Relaxed structures: Hf2Ti3Al2C3

In Hf2Ti3Al2C3, one C atom in 12 (next to 6 Hf) was replaced by B or N. All runs used one cell of 40 atoms, in which the atoms and the lattice relaxed.

Hf2Ti3Al2C3 (R3m), relaxed in r2SCAN:
{"group": "R3m", "cell": {"a": 3.163, "c": 49.45}, "sites": [["Al", "3a", 0, 0, 0.4026], ["Al", "3a", 0, 0, 0.5997], ["C", "3a", 0, 0, 0.001], ["C", "3a", 0, 0, 0.1362], ["C", "3a", 0, 0, 0.86], ["Hf", "3a", 0, 0, 0.218], ["Hf", "3a", 0, 0, 0.4985], ["Ti", "3a", 0, 0, 0.3118], ["Ti", "3a", 0, 0, 0.6905], ["Ti", "3a", 0, 0, 0.7818]]}

Hf2Ti3Al2C3 (R3m), relaxed in PBEsol:
{"group": "R3m", "cell": {"a": 3.144, "c": 49.162}, "sites": [["Al", "3a", 0, 0, 0.4026], ["Al", "3a", 0, 0, 0.5998], ["C", "3a", 0, 0, 0.0011], ["C", "3a", 0, 0, 0.1362], ["C", "3a", 0, 0, 0.8599], ["Hf", "3a", 0, 0, 0.2179], ["Hf", "3a", 0, 0, 0.4984], ["Ti", "3a", 0, 0, 0.312], ["Ti", "3a", 0, 0, 0.6904], ["Ti", "3a", 0, 0, 0.7818]]}

B substituting for C (next to 6 Hf) in Hf2Ti3Al2C3 (R3m), 1 in 12, relaxed in r2SCAN:
{"group": "R3m", "cell": {"a": 6.34, "c": 49.574}, "sites": [["Al", "3a", 0, 0, 0.4024], ["Al", "3a", 0, 0, 0.6002], ["Al", "9b", 0.0006, 0.5003, 0.4025], ["Al", "9b", 0.1704, 0.3409, 0.9333], ["B", "3a", 0, 0, 0.8602], ["C", "3a", 0, 0, 0.001], ["C", "3a", 0, 0, 0.136], ["C", "9b", 0.0007, 0.5003, 0.136], ["C", "9b", 0.1668, 0.3336, 0.3345], ["C", "9b", 0.1669, 0.3338, 0.1932], ["Hf", "3a", 0, 0, 0.2174], ["Hf", "3a", 0, 0, 0.4985], ["Hf", "9b", 0.0049, 0.5025, 0.2184], ["Hf", "9b", 0.1678, 0.3356, 0.8315], ["Ti", "3a", 0, 0, 0.3122], ["Ti", "3a", 0, 0, 0.6905], ["Ti", "3a", 0, 0, 0.7817], ["Ti", "9b", 0.0004, 0.5002, 0.3119], ["Ti", "9b", 0.0004, 0.5002, 0.6905], ["Ti", "9b", 0.1672, 0.3343, 0.1149]]}

B substituting for C (next to 6 Hf) in Hf2Ti3Al2C3 (R3m), 1 in 12, relaxed in PBEsol:
{"group": "R3m", "cell": {"a": 6.301, "c": 49.293}, "sites": [["Al", "3a", 0, 0, 0.4024], ["Al", "3a", 0, 0, 0.6003], ["Al", "9b", 0.0006, 0.5003, 0.4025], ["Al", "9b", 0.1695, 0.3389, 0.9334], ["B", "3a", 0, 0, 0.8601], ["C", "3a", 0, 0, 0.0011], ["C", "3a", 0, 0, 0.1359], ["C", "9b", 0.0005, 0.5002, 0.136], ["C", "9b", 0.1668, 0.3335, 0.3346], ["C", "9b", 0.1669, 0.3338, 0.1931], ["Hf", "3a", 0, 0, 0.2173], ["Hf", "3a", 0, 0, 0.4983], ["Hf", "9b", 0.0054, 0.5027, 0.2183], ["Hf", "9b", 0.1681, 0.3361, 0.8313], ["Ti", "3a", 0, 0, 0.3123], ["Ti", "3a", 0, 0, 0.6905], ["Ti", "3a", 0, 0, 0.7818], ["Ti", "9b", 0.0002, 0.5001, 0.3121], ["Ti", "9b", 0.0003, 0.5002, 0.6905], ["Ti", "9b", 0.1673, 0.3345, 0.1149]]}

N substituting for C (next to 6 Hf) in Hf2Ti3Al2C3 (R3m), 1 in 12, relaxed in r2SCAN:
{"group": "R3m", "cell": {"a": 6.314, "c": 49.335}, "sites": [["Al", "3a", 0, 0, 0.4027], ["Al", "3a", 0, 0, 0.5993], ["Al", "9b", 0.0036, 0.5018, 0.5995], ["Al", "9b", 0.1667, 0.3335, 0.7359], ["C", "3a", 0, 0, 0.001], ["C", "3a", 0, 0, 0.1366], ["C", "9b", 0.0001, 0.5001, 0.0009], ["C", "9b", 0.0002, 0.5001, 0.86], ["C", "9b", 0.167, 0.334, 0.4698], ["Hf", "3a", 0, 0, 0.2184], ["Hf", "3a", 0, 0, 0.4986], ["Hf", "9b", 0.1669, 0.3338, 0.8319], ["Hf", "9b", 0.1672, 0.3344, 0.5513], ["N", "3a", 0, 0, 0.8599], ["Ti", "3a", 0, 0, 0.3115], ["Ti", "3a", 0, 0, 0.6904], ["Ti", "3a", 0, 0, 0.7818], ["Ti", "9b", 0.0005, 0.5003, 0.7819], ["Ti", "9b", 0.1667, 0.3335, 0.645], ["Ti", "9b", 0.1668, 0.3335, 0.0237]]}

N substituting for C (next to 6 Hf) in Hf2Ti3Al2C3 (R3m), 1 in 12, relaxed in PBEsol:
{"group": "R3m", "cell": {"a": 6.278, "c": 49.05}, "sites": [["Al", "3a", 0, 0, 0.4027], ["Al", "3a", 0, 0, 0.5994], ["Al", "9b", 0.0029, 0.5014, 0.5996], ["Al", "9b", 0.1667, 0.3335, 0.736], ["C", "3a", 0, 0, 0.001], ["C", "3a", 0, 0, 0.1365], ["C", "9b", 0.0001, 0.5, 0.001], ["C", "9b", 0.0002, 0.5001, 0.8599], ["C", "9b", 0.1669, 0.3338, 0.4697], ["Hf", "3a", 0, 0, 0.2183], ["Hf", "3a", 0, 0, 0.4985], ["Hf", "9b", 0.1667, 0.3334, 0.8318], ["Hf", "9b", 0.1673, 0.3345, 0.5512], ["N", "3a", 0, 0, 0.8598], ["Ti", "3a", 0, 0, 0.3117], ["Ti", "3a", 0, 0, 0.6904], ["Ti", "3a", 0, 0, 0.7818], ["Ti", "9b", 0.0007, 0.5003, 0.782], ["Ti", "9b", 0.1667, 0.3334, 0.6451], ["Ti", "9b", 0.1667, 0.3335, 0.0237]]}
